Relaxed structures: TiNb2WCo2

Biaxial strain was applied to TiNb2WCo2 in the (001) plane. Positive strain is tensile. The atoms and the rest of the lattice relaxed, so that the only stress is the imposed one.

TiNb2WCo2 (I4mm), relaxed in HSE06:
{"group": "I4mm", "cell": {"a": 4.426, "c": 17.892}, "sites": [["Co", "4b", 0, 0.5, 0.076], ["Co", "4b", 0, 0.5, 0.4238], ["Nb", "2a", 0, 0, 0.1628], ["Nb", "2a", 0, 0, 0.4988], ["Nb", "2a", 0, 0, 0.6632], ["Nb", "2a", 0, 0, 0.8378], ["Ti", "2a", 0, 0, 0.0001], ["Ti", "2a", 0, 0, 0.3366], ["W", "4b", 0, 0.5, 0.2506]]}

TiNb2WCo2 (I4mm), relaxed in HISS:
{"group": "I4mm", "cell": {"a": 4.415, "c": 17.965}, "sites": [["Co", "4b", 0, 0.5, 0.0766], ["Co", "4b", 0, 0.5, 0.4232], ["Nb", "2a", 0, 0, 0.1627], ["Nb", "2a", 0, 0, 0.4989], ["Nb", "2a", 0, 0, 0.6633], ["Nb", "2a", 0, 0, 0.8378], ["Ti", "2a", 0, 0, 0.3368], ["Ti", "2a", 0, 0, 0.9998], ["W", "4b", 0, 0.5, 0.2506]]}

TiNb2WCo2 (I4mm), -1.5% biaxial strain in the (001) plane, relaxed in r2SCAN:
{"group": "I4mm", "cell": {"a": 4.372, "c": 18.173}, "sites": [["Co", "4b", 0, 0.5, 0.0761], ["Co", "4b", 0, 0.5, 0.4231], ["Nb", "2a", 0, 0, 0.1623], ["Nb", "2a", 0, 0, 0.4986], ["Nb", "2a", 0, 0, 0.6627], ["Nb", "2a", 0, 0, 0.8386], ["Ti", "2a", 0, 0, 0.0001], ["Ti", "2a", 0, 0, 0.3373], ["W", "4b", 0, 0.5, 0.251]]}

TiNb2WCo2 (I4mm), -1.5% biaxial strain in the (001) plane, relaxed in PBEsol:
{"group": "I4mm", "cell": {"a": 4.347, "c": 18.037}, "sites": [["Co", "4b", 0, 0.5, 0.0762], ["Co", "4b", 0, 0.5, 0.4228], ["Nb", "2a", 0, 0, 0.1621], ["Nb", "2a", 0, 0, 0.4985], ["Nb", "2a", 0, 0, 0.6626], ["Nb", "2a", 0, 0, 0.8388], ["Ti", "2a", 0, 0, 0.0001], ["Ti", "2a", 0, 0, 0.3374], ["W", "4b", 0, 0.5, 0.2512]]}

TiNb2WCo2 (I4mm), -1.5% biaxial strain in the (001) plane, relaxed in HSE06:
{"group": "I4mm", "cell": {"a": 4.36, "c": 18.068}, "sites": [["Co", "4b", 0, 0.5, 0.0755], ["Co", "4b", 0, 0.5, 0.4238], ["Nb", "2a", 0, 0, 0.1626], ["Nb", "2a", 0, 0, 0.499], ["Nb", "2a", 0, 0, 0.6631], ["Nb", "2a", 0, 0, 0.8379], ["Ti", "2a", 0, 0, 0.0001], ["Ti", "2a", 0, 0, 0.3369], ["W", "4b", 0, 0.5, 0.2508]]}

TiNb2WCo2 (I4mm), -1.5% biaxial strain in the (001) plane, relaxed in HISS:
{"group": "I4mm", "cell": {"a": 4.349, "c": 18.137}, "sites": [["Co", "4b", 0, 0.5, 0.0761], ["Co", "4b", 0, 0.5, 0.4234], ["Nb", "2a", 0, 0, 0.1622], ["Nb", "2a", 0, 0, 0.499], ["Nb", "2a", 0, 0, 0.663], ["Nb", "2a", 0, 0, 0.8381], ["Ti", "2a", 0, 0, 0.3374], ["Ti", "2a", 0, 0, 0.9998], ["W", "4b", 0, 0.5, 0.2508]]}

TiNb2WCo2 (I4mm), +1.5% biaxial strain in the (001) plane, relaxed in r2SCAN:
{"group": "I4mm", "cell": {"a": 4.505, "c": 17.728}, "sites": [["Co", "4b", 0, 0.5, 0.0765], ["Co", "4b", 0, 0.5, 0.4234], ["Nb", "2a", 0, 0, 0.1626], ["Nb", "2a", 0, 0, 0.4983], ["Nb", "2a", 0, 0, 0.6626], ["Nb", "2a", 0, 0, 0.8384], ["Ti", "2a", 0, 0, 0.0002], ["Ti", "2a", 0, 0, 0.3369], ["W", "4b", 0, 0.5, 0.2506]]}

TiNb2WCo2 (I4mm), +1.5% biaxial strain in the (001) plane, relaxed in PBEsol:
{"group": "I4mm", "cell": {"a": 4.479, "c": 17.565}, "sites": [["Co", "4b", 0, 0.5, 0.0765], ["Co", "4b", 0, 0.5, 0.4233], ["Nb", "2a", 0, 0, 0.1624], ["Nb", "2a", 0, 0, 0.4983], ["Nb", "2a", 0, 0, 0.6623], ["Nb", "2a", 0, 0, 0.8387], ["Ti", "2a", 0, 0, 0.0003], ["Ti", "2a", 0, 0, 0.337], ["W", "4b", 0, 0.5, 0.2507]]}

TiNb2WCo2 (I4mm), +1.5% biaxial strain in the (001) plane, relaxed in HSE06:
{"group": "I4mm", "cell": {"a": 4.493, "c": 17.732}, "sites": [["Co", "4b", 0, 0.5, 0.0763], ["Co", "4b", 0, 0.5, 0.4237], ["Nb", "2a", 0, 0, 0.163], ["Nb", "2a", 0, 0, 0.4988], ["Nb", "2a", 0, 0, 0.6632], ["Nb", "2a", 0, 0, 0.8377], ["Ti", "2a", 0, 0, 0.0002], ["Ti", "2a", 0, 0, 0.3364], ["W", "4b", 0, 0.5, 0.2504]]}

TiNb2WCo2 (I4mm), +1.5% biaxial strain in the (001) plane, relaxed in HISS:
{"group": "I4mm", "cell": {"a": 4.482, "c": 17.825}, "sites": [["Co", "4b", 0, 0.5, 0.0769], ["Co", "4b", 0, 0.5, 0.4231], ["Nb", "2a", 0, 0, 0.1632], ["Nb", "2a", 0, 0, 0.4988], ["Nb", "2a", 0, 0, 0.6635], ["Nb", "2a", 0, 0, 0.8375], ["Ti", "2a", 0, 0, 0.3364], ["Ti", "2a", 0, 0, 0.9999], ["W", "4b", 0, 0.5, 0.2504]]}

TiNb2WCo2 (I4mm), +3% biaxial strain in the (001) plane, relaxed in r2SCAN:
{"group": "I4mm", "cell": {"a": 4.572, "c": 17.538}, "sites": [["Co", "4b", 0, 0.5, 0.0765], ["Co", "4b", 0, 0.5, 0.4236], ["Nb", "2a", 0, 0, 0.1627], ["Nb", "2a", 0, 0, 0.4982], ["Nb", "2a", 0, 0, 0.6624], ["Nb", "2a", 0, 0, 0.8384], ["Ti", "2a", 0, 0, 0.0003], ["Ti", "2a", 0, 0, 0.3368], ["W", "4b", 0, 0.5, 0.2505]]}

TiNb2WCo2 (I4mm), +3% biaxial strain in the (001) plane, relaxed in PBEsol:
{"group": "I4mm", "cell": {"a": 4.546, "c": 17.355}, "sites": [["Co", "4b", 0, 0.5, 0.0764], ["Co", "4b", 0, 0.5, 0.4235], ["Nb", "2a", 0, 0, 0.1624], ["Nb", "2a", 0, 0, 0.4981], ["Nb", "2a", 0, 0, 0.6621], ["Nb", "2a", 0, 0, 0.8388], ["Ti", "2a", 0, 0, 0.0004], ["Ti", "2a", 0, 0, 0.337], ["W", "4b", 0, 0.5, 0.2506]]}

TiNb2WCo2 (I4mm), +3% biaxial strain in the (001) plane, relaxed in HSE06:
{"group": "I4mm", "cell": {"a": 4.56, "c": 17.587}, "sites": [["Co", "4b", 0, 0.5, 0.0765], ["Co", "4b", 0, 0.5, 0.4237], ["Nb", "2a", 0, 0, 0.1631], ["Nb", "2a", 0, 0, 0.4987], ["Nb", "2a", 0, 0, 0.6632], ["Nb", "2a", 0, 0, 0.8377], ["Ti", "2a", 0, 0, 0.0002], ["Ti", "2a", 0, 0, 0.3363], ["W", "4b", 0, 0.5, 0.2503]]}

TiNb2WCo2 (I4mm), +3% biaxial strain in the (001) plane, relaxed in HISS:
{"group": "I4mm", "cell": {"a": 4.548, "c": 17.703}, "sites": [["Co", "4b", 0, 0.5, 0.0772], ["Co", "4b", 0, 0.5, 0.4228], ["Nb", "2a", 0, 0, 0.1634], ["Nb", "2a", 0, 0, 0.4988], ["Nb", "2a", 0, 0, 0.6636], ["Nb", "2a", 0, 0, 0.8375], ["Ti", "2a", 0, 0, 0.3362], ["Ti", "2a", 0, 0, 0], ["W", "4b", 0, 0.5, 0.2503]]}

TiNb2WCo2 (I4mm), +3% biaxial strain in the (001) plane, other dimensions held, relaxed in r2SCAN:
{"group": "I4mm", "cell": {"a": 4.572, "c": 17.934}, "sites": [["Co", "4b", 0, 0.5, 0.0765], ["Co", "4b", 0, 0.5, 0.4237], ["Nb", "2a", 0, 0, 0.1631], ["Nb", "2a", 0, 0, 0.4984], ["Nb", "2a", 0, 0, 0.663], ["Nb", "2a", 0, 0, 0.8377], ["Ti", "2a", 0, 0, 0.0001], ["Ti", "2a", 0, 0, 0.3364], ["W", "4b", 0, 0.5, 0.2504]]}

TiNb2WCo2 (I4mm), +3% biaxial strain in the (001) plane, other dimensions held, relaxed in PBEsol:
{"group": "I4mm", "cell": {"a": 4.546, "c": 17.783}, "sites": [["Co", "4b", 0, 0.5, 0.0765], ["Co", "4b", 0, 0.5, 0.4236], ["Nb", "2a", 0, 0, 0.1629], ["Nb", "2a", 0, 0, 0.4984], ["Nb", "2a", 0, 0, 0.6628], ["Nb", "2a", 0, 0, 0.838], ["Ti", "2a", 0, 0, 0.0002], ["Ti", "2a", 0, 0, 0.3365], ["W", "4b", 0, 0.5, 0.2505]]}

TiNb2WCo2 (I4mm), +3% biaxial strain in the (001) plane, other dimensions held, relaxed in HSE06:
{"group": "I4mm", "cell": {"a": 4.56, "c": 17.886}, "sites": [["Co", "4b", 0, 0.5, 0.0764], ["Co", "4b", 0, 0.5, 0.4238], ["Nb", "2a", 0, 0, 0.1635], ["Nb", "2a", 0, 0, 0.4989], ["Nb", "2a", 0, 0, 0.6636], ["Nb", "2a", 0, 0, 0.8371], ["Ti", "2a", 0, 0, 0], ["Ti", "2a", 0, 0, 0.336], ["W", "4b", 0, 0.5, 0.2502]]}

TiNb2WCo2 (I4mm), +3% biaxial strain in the (001) plane, other dimensions held, relaxed in HISS:
{"group": "I4mm", "cell": {"a": 4.548, "c": 17.964}, "sites": [["Co", "4b", 0, 0.5, 0.0771], ["Co", "4b", 0, 0.5, 0.4229], ["Nb", "2a", 0, 0, 0.1637], ["Nb", "2a", 0, 0, 0.4989], ["Nb", "2a", 0, 0, 0.6639], ["Nb", "2a", 0, 0, 0.8371], ["Ti", "2a", 0, 0, 0.336], ["Ti", "2a", 0, 0, 0.9999], ["W", "4b", 0, 0.5, 0.2502]]}
